Relaxed structures: HfZr3C3N

One point defect at a time was put into HfZr3C3N: C vacancy (site 2 of 3); Hf-on-Zr antisite (site 1 of 3). The perfect cell has 32 atoms. Its lattice was held, and the atoms relaxed.

HfZr3C3N (R3m), relaxed in r2SCAN (VASP):
{"group": "R3m", "cell": {"a": 3.301, "c": 32.271}, "sites": [["C", "3a", 0, 0, 0.2516], ["C", "3a", 0, 0, 0.4988], ["C", "3a", 0, 0, 0.7492], ["Hf", "3a", 0, 0, 0.1254], ["N", "3a", 0, 0, 0.0004], ["Zr", "3a", 0, 0, 0.3764], ["Zr", "3a", 0, 0, 0.6241], ["Zr", "3a", 0, 0, 0.8741]]}

HfZr3C3N (R3m), relaxed in PBEsol (Quantum ESPRESSO):
{"group": "R3m", "cell": {"a": 3.276, "c": 32.002}, "sites": [["C", "3a", 0, 0, 0.2514], ["C", "3a", 0, 0, 0.4991], ["C", "3a", 0, 0, 0.7491], ["Hf", "3a", 0, 0, 0.1253], ["N", "3a", 0, 0, 0.0003], ["Zr", "3a", 0, 0, 0.3761], ["Zr", "3a", 0, 0, 0.6243], ["Zr", "3a", 0, 0, 0.8743]]}

A neutral C vacancy (site 2 of 3) in HfZr3C3N (R3m), 32-atom cell, relaxed in r2SCAN (VASP):
{"group": "R3m", "cell": {"a": 6.603, "c": 32.271}, "sites": [["C", "3a", 0, 0, 0.2499], ["C", "3a", 0, 0, 0.7495], ["C", "9b", 0, 0.5, 0.0011], ["C", "9b", 0.0024, 0.5012, 0.7504], ["C", "9b", 0.1676, 0.3353, 0.5821], ["Hf", "3a", 0, 0, 0.3743], ["Hf", "9b", 0.0104, 0.5052, 0.3761], ["N", "3a", 0, 0, 0.4997], ["N", "9b", 0.0001, 0.5001, 0.4996], ["Zr", "3a", 0, 0, 0.123], ["Zr", "3a", 0, 0, 0.6262], ["Zr", "3a", 0, 0, 0.8764], ["Zr", "9b", 0.0016, 0.5008, 0.1244], ["Zr", "9b", 0.1674, 0.3348, 0.2086], ["Zr", "9b", 0.1713, 0.3426, 0.9577]]}

A neutral C vacancy (site 2 of 3) in HfZr3C3N (R3m), 32-atom cell, relaxed in PBEsol (Quantum ESPRESSO):
{"group": "R3m", "cell": {"a": 6.551, "c": 32.002}, "sites": [["C", "3a", 0, 0, 0.2496], ["C", "3a", 0, 0, 0.75], ["C", "9b", 0.0001, 0.5, 0.5008], ["C", "9b", 0.0023, 0.5011, 0.2504], ["C", "9b", 0.1676, 0.3353, 0.0823], ["Hf", "3a", 0, 0, 0.8745], ["Hf", "9b", 0.0095, 0.5047, 0.8761], ["N", "3a", 0, 0, 0.9998], ["N", "9b", 0.0001, 0.5, 0.9997], ["Zr", "3a", 0, 0, 0.1259], ["Zr", "3a", 0, 0, 0.3761], ["Zr", "3a", 0, 0, 0.6235], ["Zr", "9b", 0.0015, 0.5007, 0.6247], ["Zr", "9b", 0.1674, 0.3347, 0.7083], ["Zr", "9b", 0.1711, 0.3422, 0.4575]]}

A neutral Hf-on-Zr antisite (site 1 of 3) in HfZr3C3N (R3m), 32-atom cell, relaxed in r2SCAN (VASP):
{"group": "R3m", "cell": {"a": 6.603, "c": 32.271}, "sites": [["C", "3a", 0, 0, 0.2508], ["C", "3a", 0, 0, 0.5011], ["C", "3a", 0, 0, 0.7485], ["C", "9b", 0.002, 0.501, 0.7488], ["C", "9b", 0.1668, 0.3335, 0.5841], ["C", "9b", 0.1677, 0.3355, 0.8341], ["Hf", "3a", 0, 0, 0.1259], ["Hf", "3a", 0, 0, 0.8744], ["Hf", "9b", 0.0002, 0.5001, 0.8745], ["N", "3a", 0, 0, 0.9997], ["N", "9b", 0.0003, 0.5002, 0.9997], ["Zr", "3a", 0, 0, 0.3762], ["Zr", "3a", 0, 0, 0.6236], ["Zr", "9b", 0.1667, 0.3333, 0.4592], ["Zr", "9b", 0.1667, 0.3334, 0.9569], ["Zr", "9b", 0.1667, 0.3335, 0.7094]]}

A neutral Hf-on-Zr antisite (site 1 of 3) in HfZr3C3N (R3m), 32-atom cell, relaxed in PBEsol (Quantum ESPRESSO):
{"group": "R3m", "cell": {"a": 6.551, "c": 32.002}, "sites": [["C", "3a", 0, 0, 0.2508], ["C", "3a", 0, 0, 0.5009], ["C", "3a", 0, 0, 0.7486], ["C", "9b", 0.0015, 0.5008, 0.7489], ["C", "9b", 0.1667, 0.3335, 0.5841], ["C", "9b", 0.1675, 0.3349, 0.8339], ["Hf", "3a", 0, 0, 0.1256], ["Hf", "3a", 0, 0, 0.8746], ["Hf", "9b", 0.0001, 0.5001, 0.8746], ["N", "3a", 0, 0, 0.9997], ["N", "9b", 0.0002, 0.5001, 0.9998], ["Zr", "3a", 0, 0, 0.3759], ["Zr", "3a", 0, 0, 0.6239], ["Zr", "9b", 0.1667, 0.3333, 0.459], ["Zr", "9b", 0.1667, 0.3334, 0.9573], ["Zr", "9b", 0.1667, 0.3334, 0.7091]]}
